Computed properties of Ca2SnSe4 (Cmmm)

The starting structure is a calculated one, made by putting other elements into a structure from the Materials Project or the Crystallography Open Database and relaxing it with the learned potential PET-OMat.

How was it computed?
Structure relaxed by r2SCAN in the program VASP. Also run on that structure: G0W0@r2SCAN (VASP). Relaxed separately: PBEsol (VASP).

Computing times, on virtual CPUs of a shared AMD EPYC server
Method | k-points | One run
r2SCAN (VASP) | 4×4×7 | 4.1 min on 1 CPU
PBEsol (VASP) | 4×4×7 | 2.2 min on 1 CPU
HLE17 (VASP) | 4×4×7 | 6.3 min on 1 CPU
mBJ (VASP) | 4×4×7 | 3.9 min on 1 CPU
HSE06 (VASP) | 2×2×4 | 2.2 min on 6 CPUs
HSEsol (VASP) | 2×2×4 | 2.1 min on 6 CPUs
G0W0@r2SCAN (VASP) | 3×3×5 | 46 min on 16 CPUs
evGW@r2SCAN (VASP) | 2×2×4 | 19 min on 16 CPUs
G0W0+BSE (VASP) | 4×4×7 | 19 min on 16 CPUs
One run is the wall time to compute the 7-atom cell from scratch, at fixed geometry with those k-points, plus any analysis of its bands, orbitals and charges, which differs between methods. The time of a method with +BSE in its name includes its semilocal bands and screening, but not the run whose gap it borrows.

The G0W0@r2SCAN gap is rough, as its basis and k-mesh aren't fully converged. Optical values are for the mean permittivity over polarisations, from direct transitions, broadened by 0.1 eV or more, and lack excitons, local fields and phonons. They have a k-mesh of their own (6×6×12), which can leave them a few per cent off. For G0W0@r2SCAN they come from the transitions of r2SCAN, all moved by the difference between the direct gaps, which can jump by a few tenths of an eV where that gap changes its k-point or its bands. The onset of absorption is not the band gap. In tests on known crystals, it was typically 23% too low in PBEsol and 8% too low in r2SCAN. In tests on transparent crystals, the index at 589 nm was typically 11% too high in PBEsol and 6% too high in r2SCAN.

What does the calculation predict?
Property | r2SCAN | G0W0@r2SCAN | PBEsol
Band gap (eV) | 0.75 | 1.64 | 0.34
Formation energy (eV/atom) | −1.469 | n/a | −1.269
Volume per atom (Å³) | 28.81 | n/a | 28.01
Onset of strong absorption (10 per μm), in eV | 2.33 | 3.00 | 2.02
Reflectance at 589 nm (%) | 22.6 | 19.8 | 25.3
Refractive index at 589 nm | 2.77 | 2.60 | 2.93

In r2SCAN the gap is direct; the valence edge is mainly Se p; the conduction edge is mainly Sn s and Se p. evGW@r2SCAN tends to overestimate gaps. The self-consistent evGW@r2SCAN in the program VASP gives a band gap of 1.88 eV.

What is known of its stability?
At 0 K, PBEsol finds no imaginary vibration at the zone centre.

Where are the atoms?
The crystal is orthorhombic, Cmmm (No. 65), with a = 8.485 Å, b = 11.811 Å, c = 4.024 Å. Its sites are Ca 4e (1/4, 1/4, 0); Se 4g (0.277, 0, 0), 4j (0, 0.2677, 1/2); Sn 2c (0, 1/2, 1/2). Ca has 6 Se at 2.93 to 2.96 Å; Sn has 6 Se at 2.74 to 2.76 Å.